Relaxed structures: Hf3TiPt6

Biaxial strain was applied to Hf3TiPt6 in the (001) plane. Positive strain is tensile. Indices refer to the conventional cell of the ordered crystal (Amm2). On the tetragonal axes of the simpler crystal in which Ti and Hf aren't told apart, (001) is of the type {001}. The atoms and the rest of the lattice relaxed, so that the only stress is the imposed one.

Hf3TiPt6 (Amm2), -1% biaxial strain in the (001) plane, relaxed in r2SCAN (VASP):
{"group": "Amm2", "cell": {"a": 4.794, "b": 4.796, "c": 14.711}, "sites": [["Hf", "2a", 0, 0, 0.6071], ["Hf", "2b", 0.5, 0, 0.1104], ["Hf", "2b", 0.5, 0, 0.8902], ["Pt", "2a", 0, 0, 0.0005], ["Pt", "2a", 0, 0, 0.1983], ["Pt", "2a", 0, 0, 0.8082], ["Pt", "2b", 0.5, 0, 0.3075], ["Pt", "2b", 0.5, 0, 0.4984], ["Pt", "2b", 0.5, 0, 0.694], ["Ti", "2a", 0, 0, 0.3853]]}

Hf3TiPt6 (Amm2), -1% biaxial strain in the (001) plane, relaxed in PBEsol (VASP):
{"group": "Amm2", "cell": {"a": 4.771, "b": 4.772, "c": 14.568}, "sites": [["Hf", "2a", 0, 0, 0.6069], ["Hf", "2b", 0.5, 0, 0.1101], ["Hf", "2b", 0.5, 0, 0.8904], ["Pt", "2a", 0, 0, 0.0003], ["Pt", "2a", 0, 0, 0.1993], ["Pt", "2a", 0, 0, 0.8073], ["Pt", "2b", 0.5, 0, 0.3068], ["Pt", "2b", 0.5, 0, 0.4984], ["Pt", "2b", 0.5, 0, 0.6947], ["Ti", "2a", 0, 0, 0.3858]]}

Hf3TiPt6 (Amm2), -0.5% biaxial strain in the (001) plane, relaxed in r2SCAN (VASP):
{"group": "Amm2", "cell": {"a": 4.818, "b": 4.82, "c": 14.646}, "sites": [["Hf", "2a", 0, 0, 0.6072], ["Hf", "2b", 0.5, 0, 0.1106], ["Hf", "2b", 0.5, 0, 0.89], ["Pt", "2a", 0, 0, 0.0006], ["Pt", "2a", 0, 0, 0.1984], ["Pt", "2a", 0, 0, 0.808], ["Pt", "2b", 0.5, 0, 0.3074], ["Pt", "2b", 0.5, 0, 0.4986], ["Pt", "2b", 0.5, 0, 0.694], ["Ti", "2a", 0, 0, 0.3852]]}

Hf3TiPt6 (Amm2), -0.5% biaxial strain in the (001) plane, relaxed in PBEsol (VASP):
{"group": "Amm2", "cell": {"a": 4.795, "b": 4.797, "c": 14.504}, "sites": [["Hf", "2a", 0, 0, 0.607], ["Hf", "2b", 0.5, 0, 0.1102], ["Hf", "2b", 0.5, 0, 0.8902], ["Pt", "2a", 0, 0, 0.0004], ["Pt", "2a", 0, 0, 0.1993], ["Pt", "2a", 0, 0, 0.8072], ["Pt", "2b", 0.5, 0, 0.3067], ["Pt", "2b", 0.5, 0, 0.4985], ["Pt", "2b", 0.5, 0, 0.6947], ["Ti", "2a", 0, 0, 0.3858]]}

Hf3TiPt6 (Amm2), +0.5% biaxial strain in the (001) plane, relaxed in r2SCAN (VASP):
{"group": "Amm2", "cell": {"a": 4.866, "b": 4.868, "c": 14.527}, "sites": [["Hf", "2a", 0, 0, 0.6075], ["Hf", "2b", 0.5, 0, 0.1109], ["Hf", "2b", 0.5, 0, 0.8896], ["Pt", "2a", 0, 0, 0.0007], ["Pt", "2a", 0, 0, 0.1984], ["Pt", "2a", 0, 0, 0.8078], ["Pt", "2b", 0.5, 0, 0.3072], ["Pt", "2b", 0.5, 0, 0.4987], ["Pt", "2b", 0.5, 0, 0.694], ["Ti", "2a", 0, 0, 0.3851]]}

Hf3TiPt6 (Amm2), +0.5% biaxial strain in the (001) plane, relaxed in PBEsol (VASP):
{"group": "Amm2", "cell": {"a": 4.843, "b": 4.845, "c": 14.386}, "sites": [["Hf", "2a", 0, 0, 0.6071], ["Hf", "2b", 0.5, 0, 0.1105], ["Hf", "2b", 0.5, 0, 0.8899], ["Pt", "2a", 0, 0, 0.0005], ["Pt", "2a", 0, 0, 0.1993], ["Pt", "2a", 0, 0, 0.807], ["Pt", "2b", 0.5, 0, 0.3066], ["Pt", "2b", 0.5, 0, 0.4987], ["Pt", "2b", 0.5, 0, 0.6947], ["Ti", "2a", 0, 0, 0.3857]]}

Hf3TiPt6 (Amm2), +1% biaxial strain in the (001) plane, relaxed in r2SCAN (VASP):
{"group": "Amm2", "cell": {"a": 4.891, "b": 4.893, "c": 14.473}, "sites": [["Hf", "2a", 0, 0, 0.6076], ["Hf", "2b", 0.5, 0, 0.1111], ["Hf", "2b", 0.5, 0, 0.8894], ["Pt", "2a", 0, 0, 0.0007], ["Pt", "2a", 0, 0, 0.1984], ["Pt", "2a", 0, 0, 0.8077], ["Pt", "2b", 0.5, 0, 0.3071], ["Pt", "2b", 0.5, 0, 0.4988], ["Pt", "2b", 0.5, 0, 0.6941], ["Ti", "2a", 0, 0, 0.385]]}

Hf3TiPt6 (Amm2), +1% biaxial strain in the (001) plane, relaxed in PBEsol (VASP):
{"group": "Amm2", "cell": {"a": 4.867, "b": 4.869, "c": 14.332}, "sites": [["Hf", "2a", 0, 0, 0.6072], ["Hf", "2b", 0.5, 0, 0.1107], ["Hf", "2b", 0.5, 0, 0.8898], ["Pt", "2a", 0, 0, 0.0005], ["Pt", "2a", 0, 0, 0.1992], ["Pt", "2a", 0, 0, 0.8069], ["Pt", "2b", 0.5, 0, 0.3065], ["Pt", "2b", 0.5, 0, 0.4988], ["Pt", "2b", 0.5, 0, 0.6947], ["Ti", "2a", 0, 0, 0.3857]]}

Hf3TiPt6 (Amm2), +1% biaxial strain in the (001) plane, other dimensions held, relaxed in r2SCAN (VASP):
{"group": "Amm2", "cell": {"a": 4.891, "b": 4.893, "c": 14.585}, "sites": [["Hf", "2a", 0, 0, 0.6077], ["Hf", "2b", 0.5, 0, 0.1112], ["Hf", "2b", 0.5, 0, 0.8893], ["Pt", "2a", 0, 0, 0.0008], ["Pt", "2a", 0, 0, 0.1982], ["Pt", "2a", 0, 0, 0.8081], ["Pt", "2b", 0.5, 0, 0.3074], ["Pt", "2b", 0.5, 0, 0.4988], ["Pt", "2b", 0.5, 0, 0.6938], ["Ti", "2a", 0, 0, 0.3847]]}

Hf3TiPt6 (Amm2), +1% biaxial strain in the (001) plane, other dimensions held, relaxed in PBEsol (VASP):
{"group": "Amm2", "cell": {"a": 4.867, "b": 4.869, "c": 14.443}, "sites": [["Hf", "2a", 0, 0, 0.6074], ["Hf", "2b", 0.5, 0, 0.1108], ["Hf", "2b", 0.5, 0, 0.8896], ["Pt", "2a", 0, 0, 0.0006], ["Pt", "2a", 0, 0, 0.199], ["Pt", "2a", 0, 0, 0.8072], ["Pt", "2b", 0.5, 0, 0.3067], ["Pt", "2b", 0.5, 0, 0.4988], ["Pt", "2b", 0.5, 0, 0.6945], ["Ti", "2a", 0, 0, 0.3853]]}
